PbZrTa2Se8 (Cm)

This crystal was modelled from PbTiTa2Se8 (Cm; itself made from LaTaO4 by substitution) by replacing Ti by Zr.

How was it computed?
Structure relaxed by PBEsol in the program GPAW. Also run on that structure: the hybrid HSE06 (VASP) and r2SCAN (VASP).

Computing times, on virtual CPUs of a shared server
Method | k-points | One run
PBEsol (GPAW) | 5×5×4 | 3.6 min on 8 CPUs
r2SCAN (VASP) | 5×5×4 | not given
HSE06 (VASP) | 3×3×2 | not given
One run is the wall time to compute the 12-atom cell from scratch, at fixed geometry with those k-points, plus any analysis of its bands, orbitals and charges, which differs between methods.

An atom moved by 1.0 Å as the cell relaxed, so its bonds may not be those that it was built with. A machine-learned potential finds that this structure, once disturbed, distorts and gains at least 38 meV per atom. The HSE06 k-mesh misses a band edge, which was reached by a step of 0.33 eV along the PBEsol bands. Spin-orbit coupling is left out of the properties listed below, though the crystal holds Pb.

Where are the atoms?
The crystal is monoclinic (Cm). Its primitive cell in fractional coordinates:
a, b, c = 9.851, 9.851, 7.281 Å; α, β, γ = 102.39°, 102.39°, 29.08°
Zr 0.2179 0.2179 0.0107
Se 0.0791 0.0791 0.8663
Se 0.9048 0.9048 0.2426
Se 0.5103 0.5103 0.0517
Se 0.4659 0.4659 0.5654
Se 0.2908 0.2908 0.3534
Se 0.6864 0.6864 0.0898
Se 0.3259 0.3259 0.8618
Se 0.6718 0.6718 0.5693
Ta 0.412 0.412 0.1902
Ta 0.5895 0.5895 0.7604
Pb 0.8456 0.8456 0.5718

What does the calculation predict?
Band gap (eV): PBEsol gives 0.02, HSE06 gives 0.58, r2SCAN gives 0.25
Formation energy (eV/atom): PBEsol gives −0.607
Volume per atom (Å³): PBEsol gives 27.91

Local-orbital PBE in the program CP2K has no result, as its relaxation didn't settle in 14 steps. The machine-learned potential SevenNet-0 has no result, as it relaxes the parent to another structure.